Relaxed structures: Mo4S3Te5

A uniaxial stress strained Mo4S3Te5 along [010]. Positive strain is tensile. Indices refer to the conventional cell of the ordered crystal (Cm). The atoms and the rest of the lattice relaxed, so that the only stress is the imposed one.

Mo4S3Te5 (Cm), -1.2% uniaxial strain along [010], relaxed in r2SCAN+rVV10:
{"group": "Cm", "cell": {"a": 28.314, "b": 3.358, "c": 5.885, "beta": 100.44}, "sites": [["Mo", "2a", 0.1281, 0, 0.4315], ["Mo", "2a", 0.1289, 0.5, 0.9503], ["Mo", "2a", 0.3739, 0, 0.0432], ["Mo", "2a", 0.3744, 0.5, 0.5795], ["S", "2a", 0.1807, 0.5, 0.3204], ["S", "2a", 0.3196, 0, 0.6787], ["S", "2a", 0.4292, 0, 0.776], ["Te", "2a", 0.0595, 0.5, 0.2124], ["Te", "2a", 0.063, 0, 0.7164], ["Te", "2a", 0.195, 0, 0.828], ["Te", "2a", 0.3086, 0.5, 0.176], ["Te", "2a", 0.439, 0.5, 0.2875]]}

Mo4S3Te5 (Cm), -1.2% uniaxial strain along [010], relaxed in rVV10:
{"group": "Cm", "cell": {"a": 28.331, "b": 3.408, "c": 5.973, "beta": 100.37}, "sites": [["Mo", "2a", 0.1284, 0, 0.4281], ["Mo", "2a", 0.1292, 0.5, 0.9477], ["Mo", "2a", 0.3737, 0, 0.0455], ["Mo", "2a", 0.3743, 0.5, 0.5834], ["S", "2a", 0.1816, 0.5, 0.317], ["S", "2a", 0.3187, 0, 0.682], ["S", "2a", 0.4298, 0, 0.7788], ["Te", "2a", 0.0585, 0.5, 0.2093], ["Te", "2a", 0.0622, 0, 0.7138], ["Te", "2a", 0.1964, 0, 0.8243], ["Te", "2a", 0.3074, 0.5, 0.1798], ["Te", "2a", 0.4398, 0.5, 0.2902]]}

Mo4S3Te5 (Cm), -2.4% uniaxial strain along [010], relaxed in r2SCAN+rVV10:
{"group": "Cm", "cell": {"a": 28.383, "b": 3.317, "c": 5.901, "beta": 100.46}, "sites": [["Mo", "2a", 0.1281, 0, 0.4313], ["Mo", "2a", 0.1289, 0.5, 0.9501], ["Mo", "2a", 0.3739, 0, 0.0435], ["Mo", "2a", 0.3744, 0.5, 0.5797], ["S", "2a", 0.1808, 0.5, 0.3193], ["S", "2a", 0.3195, 0, 0.6798], ["S", "2a", 0.4292, 0, 0.7774], ["Te", "2a", 0.0594, 0.5, 0.2111], ["Te", "2a", 0.0629, 0, 0.7151], ["Te", "2a", 0.1951, 0, 0.8268], ["Te", "2a", 0.3086, 0.5, 0.1769], ["Te", "2a", 0.4391, 0.5, 0.2888]]}

Mo4S3Te5 (Cm), -2.4% uniaxial strain along [010], relaxed in rVV10:
{"group": "Cm", "cell": {"a": 28.394, "b": 3.367, "c": 5.989, "beta": 100.39}, "sites": [["Mo", "2a", 0.1284, 0, 0.4279], ["Mo", "2a", 0.1292, 0.5, 0.9474], ["Mo", "2a", 0.3736, 0, 0.046], ["Mo", "2a", 0.3743, 0.5, 0.5837], ["S", "2a", 0.1817, 0.5, 0.3158], ["S", "2a", 0.3187, 0, 0.6832], ["S", "2a", 0.4298, 0, 0.7803], ["Te", "2a", 0.0585, 0.5, 0.2078], ["Te", "2a", 0.0622, 0, 0.7125], ["Te", "2a", 0.1965, 0, 0.8231], ["Te", "2a", 0.3073, 0.5, 0.1809], ["Te", "2a", 0.4398, 0.5, 0.2916]]}

Mo4S3Te5 (Cm), -3.6% uniaxial strain along [010], relaxed in r2SCAN+rVV10:
{"group": "Cm", "cell": {"a": 28.451, "b": 3.276, "c": 5.916, "beta": 100.47}, "sites": [["Mo", "2a", 0.1282, 0, 0.4316], ["Mo", "2a", 0.1289, 0.5, 0.9504], ["Mo", "2a", 0.3738, 0, 0.0434], ["Mo", "2a", 0.3744, 0.5, 0.5794], ["S", "2a", 0.181, 0.5, 0.3186], ["S", "2a", 0.3194, 0, 0.6805], ["S", "2a", 0.4293, 0, 0.7782], ["Te", "2a", 0.0594, 0.5, 0.2102], ["Te", "2a", 0.0629, 0, 0.7144], ["Te", "2a", 0.1951, 0, 0.8261], ["Te", "2a", 0.3085, 0.5, 0.1775], ["Te", "2a", 0.4391, 0.5, 0.2895]]}

Mo4S3Te5 (Cm), -3.6% uniaxial strain along [010], relaxed in rVV10:
{"group": "Cm", "cell": {"a": 28.467, "b": 3.326, "c": 6.005, "beta": 100.41}, "sites": [["Mo", "2a", 0.1284, 0, 0.4283], ["Mo", "2a", 0.1292, 0.5, 0.9478], ["Mo", "2a", 0.3736, 0, 0.0457], ["Mo", "2a", 0.3743, 0.5, 0.5833], ["S", "2a", 0.1818, 0.5, 0.3152], ["S", "2a", 0.3186, 0, 0.6838], ["S", "2a", 0.4299, 0, 0.7811], ["Te", "2a", 0.0584, 0.5, 0.2069], ["Te", "2a", 0.0621, 0, 0.7118], ["Te", "2a", 0.1965, 0, 0.8224], ["Te", "2a", 0.3073, 0.5, 0.1814], ["Te", "2a", 0.4399, 0.5, 0.2923]]}

Mo4S3Te5 (Cm), -3.6% uniaxial strain along [010], other dimensions held, relaxed in r2SCAN+rVV10:
{"group": "Cm", "cell": {"a": 28.247, "b": 3.276, "c": 5.868, "beta": 100.43}, "sites": [["Mo", "2a", 0.1282, 0, 0.4323], ["Mo", "2a", 0.1289, 0.5, 0.9502], ["Mo", "2a", 0.3739, 0, 0.0437], ["Mo", "2a", 0.3744, 0.5, 0.5786], ["S", "2a", 0.1815, 0.5, 0.3198], ["S", "2a", 0.319, 0, 0.6794], ["S", "2a", 0.4298, 0, 0.7778], ["Te", "2a", 0.0588, 0.5, 0.2104], ["Te", "2a", 0.0622, 0, 0.7148], ["Te", "2a", 0.1958, 0, 0.8272], ["Te", "2a", 0.3078, 0.5, 0.1765], ["Te", "2a", 0.4398, 0.5, 0.2892]]}

Mo4S3Te5 (Cm), -3.6% uniaxial strain along [010], other dimensions held, relaxed in rVV10:
{"group": "Cm", "cell": {"a": 28.254, "b": 3.326, "c": 5.957, "beta": 100.34}, "sites": [["Mo", "2a", 0.1284, 0, 0.429], ["Mo", "2a", 0.1292, 0.5, 0.9475], ["Mo", "2a", 0.3737, 0, 0.0461], ["Mo", "2a", 0.3743, 0.5, 0.5825], ["S", "2a", 0.1823, 0.5, 0.3162], ["S", "2a", 0.3182, 0, 0.6828], ["S", "2a", 0.4304, 0, 0.7806], ["Te", "2a", 0.0579, 0.5, 0.2074], ["Te", "2a", 0.0613, 0, 0.7123], ["Te", "2a", 0.1971, 0, 0.8233], ["Te", "2a", 0.3066, 0.5, 0.1806], ["Te", "2a", 0.4405, 0.5, 0.2918]]}
